Magnetic moments of V7ZnO12 (P-1)

The starting structure is that of Mn7CdO12 (R-3), with Mn replaced by V, and Cd replaced by Zn.

Method
VASP relaxed the atoms and the lattice in PBE+U, with PBE PAW potentials (O, V_pv, Zn), a 520 eV cutoff, Gaussian smearing of 0.05 eV, U = 3.25 eV on V d and 4×4×4 k-points along the computed cell's own vectors. r2SCAN was run once at that geometry, with no U, from the same starting spins. The spins are collinear and spin–orbit coupling is left out, so no moment has an orbital part. An atom's moment is the part within a sphere round it, so the atoms' moments needn't add up to the cell's. In a test, such moments on V to Ni lay typically 0.2 to 0.4 μB from measured ordered moments. In a test, a search of spin orders like the one below ended with antiparallel spins for three in four known antiferromagnets, and with parallel ones for seven in eight ferromagnets.

Computing times, on virtual CPUs of a shared server
Method | k-points | Work | Runs | Total CPU time
PBE+U (VASP) | 4×4×4 | 1 cell of 20 atoms, relaxed | 14 | 26 h
r2SCAN (VASP) | 4×4×4 | 1 cell of 20 atoms, fixed geometry | 1 | 2 h
A total includes any relaxation, mostly from another method's geometry, and further runs for band edges, spin states, other properties or references, whose cells and meshes can differ.

A machine-learned potential finds that the relaxed structure, once disturbed, distorts and gains about 44 meV per atom or more. The PBE+U formation energy is against the pure elements, each relaxed by the same method but with no U on V. It includes the fitted corrections of Wang et al. (2021) that the Materials Project uses: −0.687 eV for each O and −1.700 eV for each V. In a test on known compounds, such values lay typically 0.05 eV per atom from measured enthalpies, and over 0.18 in one case of ten. It doesn't show whether the crystal is stable against other compounds.

Structure
The crystal is triclinic (P-1). Its 20-atom cell in POSCAR format:
V7ZnO12
1.0
5.337 2.9999 2.1274
-5.3567 2.9627 2.2264
-0.0421 -6.0032 2.2331
O V Zn
12 7 1
Direct
0.7601 0.1395 0.3398
0.331 0.7843 0.1253
0.1392 0.3512 0.7645
0.2399 0.8605 0.6602
0.669 0.2157 0.8747
0.8608 0.6488 0.2355
0.8421 0.5631 0.7156
0.7119 0.8457 0.5552
0.6088 0.7604 0.8862
0.1579 0.4369 0.2844
0.2881 0.1543 0.4448
0.3912 0.2396 0.1138
0 0.5 0.5
0.5 0 0.5
0.5 0.5 0
0.5 0 0
0 0.5 0
0 0 0.5
0.5 0.5 0.5
0 0 0

Spin moments in μB, in the same order of atoms:
PBE+U: −0.02 0.02 0.00 −0.02 0.02 0.00 −0.01 −0.04 0.01 −0.01 −0.04 0.01 1.89 1.89 −1.89 −1.01 −1.82 1.88 1.89 0.01
r2SCAN: −0.01 0.03 0.00 −0.01 0.03 0.00 −0.01 −0.06 0.02 −0.01 −0.06 0.02 1.80 1.83 −1.83 −1.11 −1.62 1.78 1.86 0.02

Results
Property | Method and value
Net spin moment of the 20-atom cell | PBE+U gives 3.00 μB, r2SCAN gives 2.94 μB
Formation energy | PBE+U gives −2.262 eV/atom
Volume | PBE+U gives 10.55 Å³ per atom

In PBE+U the state given has antiparallel spins that don't cancel, and a gap at the computed k-points. Its spins started with sizes of 3 μB on V. The crystal was first relaxed from a start with parallel spins, and two other patterns of signs were then tried at that geometry. The lower lay 11 meV per atom of V below the first state, so it was relaxed in its turn and is the one given. The first had parallel spins, with a net moment of 13.00 μB for this cell. An order that wasn't tried may lie lower. The relaxation kept the symmetry of the atoms and their starting spins. Any distortions of under 0.02 Å were then averaged out. The crystal started in the space group R-3 and ended in P-1. That change may belong to this one state at 0 K, and need not be seen in a sample.